Relaxed structures: Ta4WRu

Films of Ta4WRu with (110) faces were cut to different thicknesses. Each has the bulk's composition, and bare surfaces. The in-plane lattice was held at the bulk's, and all atoms relaxed.

The (110) surface of Ta4WRu (P4/mmm), 4.5 Å film, relaxed in r2SCAN:
12
Lattice="9.8327 0 0 0 4.5294 0 0 0 15.2554" pbc="T T F"
Ta 3.37 2.265 6.548
Ta 6.462 2.265 6.548
Ta 1.582 0 6.585
Ta 8.25 0 6.585
W 0 2.265 6.561
Ru 4.916 0 6.703
Ru 4.916 2.265 8.552
W 0 0 8.694
Ta 3.37 0 8.708
Ta 6.462 0 8.708
Ta 1.582 2.265 8.671
Ta 8.25 2.265 8.671

The (110) surface of Ta4WRu (P4/mmm), 4.5 Å film, relaxed in PBEsol:
12
Lattice="9.7368 0 0 0 4.5108 0 0 0 15.2554" pbc="T T F"
Ta 3.325 2.255 6.548
Ta 6.412 2.255 6.548
Ta 1.578 0 6.579
Ta 8.159 0 6.579
W 0 2.255 6.581
Ru 4.868 0 6.71
Ru 4.868 2.255 8.545
W 0 0 8.675
Ta 3.325 0 8.707
Ta 6.412 0 8.707
Ta 1.578 2.255 8.677
Ta 8.159 2.255 8.677

The (110) surface of Ta4WRu (P4/mmm), 6.8 Å film, relaxed in r2SCAN:
18
Lattice="9.8327 0 0 0 4.5294 0 0 0 17.5108" pbc="T T F"
Ta 1.558 0 6.506
Ta 8.275 0 6.506
W 0 2.265 6.538
Ta 3.37 2.265 6.536
Ta 6.463 2.265 6.536
Ru 4.916 0 6.715
W 0 0 8.755
Ta 3.328 0 8.755
Ta 6.505 0 8.755
Ta 1.625 2.265 8.755
Ru 4.916 2.265 8.755
Ta 8.208 2.265 8.755
Ru 4.916 0 10.796
Ta 1.558 0 11.005
Ta 8.275 0 11.005
W 0 2.265 10.973
Ta 3.37 2.265 10.975
Ta 6.463 2.265 10.975

The (110) surface of Ta4WRu (P4/mmm), 6.8 Å film, relaxed in PBEsol:
18
Lattice="9.7368 0 0 0 4.5108 0 0 0 17.5108" pbc="T T F"
Ta 1.55 0 6.511
Ta 8.187 0 6.511
Ta 3.333 2.255 6.542
Ta 6.404 2.255 6.542
W 0 2.255 6.563
Ru 4.868 0 6.723
W 0 0 8.755
Ta 3.29 0 8.755
Ta 6.447 0 8.755
Ta 1.617 2.255 8.755
Ru 4.868 2.255 8.755
Ta 8.119 2.255 8.755
Ru 4.868 0 10.788
W 0 2.255 10.948
Ta 1.55 0 11
Ta 8.187 0 11
Ta 3.333 2.255 10.968
Ta 6.404 2.255 10.968

The (110) surface of Ta4WRu (P4/mmm), 9.0 Å film, relaxed in r2SCAN:
24
Lattice="9.8327 0 0 0 4.5294 0 0 0 19.7662" pbc="T T F"
Ta 1.572 0 6.521
Ta 8.26 0 6.521
W 0 2.265 6.519
Ta 3.371 2.265 6.529
Ta 6.462 2.265 6.529
Ru 4.916 0 6.738
W 0 0 8.732
Ta 3.326 0 8.744
Ta 6.506 0 8.744
Ta 1.611 2.265 8.729
Ta 8.221 2.265 8.729
Ru 4.916 2.265 8.773
Ta 1.611 0 11.037
Ru 4.916 0 10.994
Ta 8.221 0 11.037
W 0 2.265 11.034
Ta 3.326 2.265 11.022
Ta 6.506 2.265 11.022
Ru 4.916 2.265 13.028
W 0 0 13.247
Ta 3.371 0 13.237
Ta 6.462 0 13.237
Ta 1.572 2.265 13.245
Ta 8.26 2.265 13.245

The (110) surface of Ta4WRu (P4/mmm), 9.0 Å film, relaxed in PBEsol:
24
Lattice="9.7368 0 0 0 4.5108 0 0 0 19.7662" pbc="T T F"
Ta 1.567 0 6.53
Ta 8.17 0 6.53
W 0 2.255 6.549
Ta 3.328 2.255 6.543
Ta 6.409 2.255 6.543
Ru 4.868 0 6.747
W 0 0 8.739
Ta 3.293 0 8.75
Ta 6.444 0 8.75
Ta 1.602 2.255 8.737
Ta 8.135 2.255 8.737
Ru 4.868 2.255 8.774
Ta 1.602 0 11.029
Ru 4.868 0 10.992
Ta 8.135 0 11.029
W 0 2.255 11.027
Ta 3.293 2.255 11.016
Ta 6.444 2.255 11.016
Ru 4.868 2.255 13.019
W 0 0 13.217
Ta 3.328 0 13.224
Ta 6.409 0 13.224
Ta 1.567 2.255 13.236
Ta 8.17 2.255 13.236
